Relaxed structures: Sc2Cu2In

In Sc2Cu2In, every In atom was replaced by Al, Ga or Sn. Each began in the structure of Sc2Cu2In, and the atoms and the lattice relaxed within its symmetry.

Sc2Cu2In (P4/mbm), relaxed in r2SCAN (VASP):
{"group": "P4/mbm", "cell": {"a": 7.229, "c": 3.437}, "sites": [["Cu", "4h", 0.1231, 0.3769, 0.5], ["In", "2b", 0, 0, 0.5], ["Sc", "4g", 0.168, 0.668, 0]]}

Sc2Cu2In (P4/mbm), relaxed in PBEsol (VASP):
{"group": "P4/mbm", "cell": {"a": 7.185, "c": 3.384}, "sites": [["Cu", "4h", 0.1236, 0.3764, 0.5], ["In", "2b", 0, 0, 0.5], ["Sc", "4g", 0.1679, 0.6679, 0]]}

Sc2Cu2In (P4/mbm), relaxed in LDA (GPAW):
{"group": "P4/mbm", "cell": {"a": 7.08, "c": 3.335}, "sites": [["Cu", "4h", 0.1239, 0.3761, 0.5], ["In", "2b", 0, 0, 0.5], ["Sc", "4g", 0.168, 0.668, 0]]}

Sc2Cu2In (P4/mbm), relaxed in LAK (VASP):
{"group": "P4/mbm", "cell": {"a": 7.376, "c": 3.457}, "sites": [["Cu", "4h", 0.1236, 0.3764, 0.5], ["In", "2b", 0, 0, 0.5], ["Sc", "4g", 0.1671, 0.6671, 0]]}

Sc2Cu2Al (P4/mbm), relaxed in PBEsol (VASP):
{"group": "P4/mbm", "cell": {"a": 6.938, "c": 3.463}, "sites": [["Al", "2b", 0, 0, 0.5], ["Cu", "4h", 0.1267, 0.3733, 0.5], ["Sc", "4g", 0.1711, 0.6711, 0]]}

Sc2Cu2Ga (P4/mbm), relaxed in PBEsol (VASP):
{"group": "P4/mbm", "cell": {"a": 6.856, "c": 3.497}, "sites": [["Cu", "4h", 0.1259, 0.3741, 0.5], ["Ga", "2b", 0, 0, 0.5], ["Sc", "4g", 0.1729, 0.6729, 0]]}

Sc2Cu2Sn (P4/mbm), relaxed in r2SCAN (VASP):
{"group": "P4/mbm", "cell": {"a": 7.128, "c": 3.523}, "sites": [["Cu", "4h", 0.1234, 0.3766, 0.5], ["Sc", "4g", 0.1661, 0.6661, 0], ["Sn", "2b", 0, 0, 0.5]]}

Sc2Cu2Sn (P4/mbm), relaxed in PBEsol (VASP):
{"group": "P4/mbm", "cell": {"a": 7.082, "c": 3.478}, "sites": [["Cu", "4h", 0.1235, 0.3765, 0.5], ["Sc", "4g", 0.1668, 0.6668, 0], ["Sn", "2b", 0, 0, 0.5]]}

Sc2Cu2Sn (P4/mbm), relaxed in LDA (GPAW):
{"group": "P4/mbm", "cell": {"a": 6.99, "c": 3.426}, "sites": [["Cu", "4h", 0.1237, 0.3763, 0.5], ["Sc", "4g", 0.1671, 0.6671, 0], ["Sn", "2b", 0, 0, 0.5]]}

Sc2Cu2Sn (P4/mbm), relaxed in LAK (VASP):
{"group": "P4/mbm", "cell": {"a": 7.228, "c": 3.57}, "sites": [["Cu", "4h", 0.1244, 0.3756, 0.5], ["Sc", "4g", 0.1652, 0.6652, 0], ["Sn", "2b", 0, 0, 0.5]]}

Sc2Cu2Al (P4/mbm), held on the lattice of Sc2Cu2In, relaxed in r2SCAN (VASP):
{"group": "P4/mbm", "cell": {"a": 7.229, "c": 3.438}, "sites": [["Al", "2b", 0, 0, 0.5], ["Cu", "4h", 0.1248, 0.3752, 0.5], ["Sc", "4g", 0.1705, 0.6705, 0]]}

Sc2Cu2Al (P4/mbm), held on the lattice of Sc2Cu2In, relaxed in PBEsol (VASP):
{"group": "P4/mbm", "cell": {"a": 7.184, "c": 3.384}, "sites": [["Al", "2b", 0, 0, 0.5], ["Cu", "4h", 0.125, 0.375, 0.5], ["Sc", "4g", 0.1701, 0.6701, 0]]}
